Relaxed structures: La3ScO6

In La3ScO6, one La atom in 9 (site 3 of 3) was replaced by Zr or Hf. All runs used one cell of 30 atoms, in which the atoms and the lattice relaxed.

Zr substituting for La (site 3 of 3) in La3ScO6 (R3), 1 in 9, spin-polarized, relaxed in PBEsol (VASP):
30
Lattice="2.9434 5.0981 0 2.9434 -5.0981 0 0 0 -16.8851" pbc="T T T"
La 2.943 1.699 -16.192
O 2.283 -3.231 -15.802
O 4.6 -1.505 -15.802
O 1.947 -0.362 -15.802
La 2.943 -1.699 -14.046
O 3.681 -3.32 -12.406
O 1.171 -1.528 -12.406
O 3.978 -0.25 -12.406
Sc 0 0 -11.631
La 2.943 1.699 -11.483
La 2.943 -1.699 -10.566
O 1.648 0.175 -10.152
O 4.912 1.34 -10.152
O 2.271 3.584 -10.152
La 0 0 -8.425
O 4.105 0.097 -6.676
O 0.974 1.495 -6.676
O 3.751 3.507 -6.676
Sc 2.943 1.699 -5.984
La 2.943 -1.699 -5.573
Zr 0 0 -5.306
O 1.97 0.256 -4.54
O 4.68 1.578 -4.54
O 2.18 3.264 -4.54
La 2.943 1.699 -2.768
O 3.638 0.089 -1.153
O 1.201 1.903 -1.153
O 3.991 3.106 -1.153
Sc 2.943 -1.699 -0.353
La 0 0 -0.318

Hf substituting for La (site 3 of 3) in La3ScO6 (R3), 1 in 9, spin-polarized, relaxed in PBEsol (VASP):
30
Lattice="2.926 5.068 0 2.926 -5.068 0 0 0 -17.0811" pbc="T T T"
La 2.926 1.689 -16.351
O 2.275 -3.214 -15.993
O 4.571 -1.491 -15.993
O 1.931 -0.364 -15.993
La 2.926 -1.689 -14.186
O 3.666 -3.309 -12.607
O 1.153 -1.52 -12.607
O 3.959 -0.238 -12.607
Sc 0 0 -11.825
La 2.926 1.689 -11.675
La 2.926 -1.689 -10.663
O 1.616 0.202 -10.329
O 4.869 1.298 -10.329
O 2.293 3.568 -10.329
La 0 0 -8.616
O 4.19 0.202 -6.658
O 1.006 1.338 -6.658
O 3.582 3.528 -6.658
La 2.926 -1.689 -5.95
Sc 2.926 1.689 -5.932
Hf 0 0 -5.268
O 1.917 0.193 -4.538
O 4.726 1.564 -4.538
O 2.135 3.311 -4.538
La 2.926 1.689 -2.742
O 3.617 0.096 -1.157
O 1.2 1.887 -1.157
O 3.96 3.085 -1.157
Sc 2.926 -1.689 -0.336
La 0 0 -0.287
